Crystal record: Re3SnS6Se2 (P3m1)

Re3SnS6Se2 was derived from Mo3SnS6Se2 (P3m1; itself made from MoS2 by substitution) by replacing Mo by Re.

How was it computed?
The geometry is from r2SCAN+D3(BJ) (500 eV cutoff) under symmetry constraints. Values from the hybrid HSE06+D3(BJ) and rVV10 follow a separate relaxation.

Computing times, on virtual CPUs of a shared AMD EPYC server
Method | k-points | One run
r2SCAN+D3(BJ) | 11×11×2 | 1.8 min on 1 CPU
rVV10 | 11×11×2 | 78 s on 1 CPU
r2SCAN+D3(BJ)-ATM+SOC | 11×11×2 | 2.2 min on 8 CPUs
HISS+SOC | 10×10×2 | 7.3 min on 16 CPUs
HSE06+D3(BJ) | 10×10×2 | 1.7 min on 8 CPUs
One run is the wall time to compute the 12-atom cell from scratch, at fixed geometry with those k-points, plus any analysis of its bands, orbitals and charges, which differs between methods.

A machine-learned potential finds that this structure, once disturbed, distorts and gains at least 34 meV per atom. The formation energy's elemental references include the S8 molecule. HSE06+D3(BJ): In tests on layered crystals, this functional made a layer's own lattice about 1% too small, and put the layers about 3% too close. HSE06+D3(BJ) tends to make a metal's bands too wide and its moments too large, so a GGA is often nearer to measurement. The density of states is a broadened average over interpolated bands, and can be 20% or more from the value at the Fermi level itself.

What does the calculation predict?
Property | r2SCAN+D3(BJ) | HSE06+D3(BJ) | rVV10
Formation energy (eV/atom) | −0.289 | −0.274 | −0.211
Volume per atom (Å³) | 19.92 | 18.70 | 20.60
Bulk modulus (GPa) | n/a | n/a | 51
Density of states within 0.4 eV of E_F (states/eV per atom) | 0.52 | 0.42 | 0.62

It has no band gap in r2SCAN+D3(BJ), and the states at the Fermi level are mainly Re d. It has none in HISS+SOC or HSE06+D3(BJ) either.

What is known of its stability?
At 0 K, r2SCAN+D3(BJ) finds no imaginary vibration at the zone centre.

Where are the atoms?
The crystal is trigonal (P3m1). Its primitive cell in extended XYZ format, in Å:
12
Lattice="3.3834 0 0 -1.6917 2.9301 0 0 0 24.1184" pbc="T T T"
S 1.692 0.977 7.349
S 0 1.953 4.368
S 1.692 0.977 10.618
S 0 1.953 1.555
S 0 1.953 16.564
S 1.692 0.977 22.621
Se 1.692 0.977 19.665
Se 0 1.953 13.607
Re 1.692 0.977 2.96
Re 1.692 0.977 15.188
Re 0 1.953 21.241
Sn 0 1.953 8.976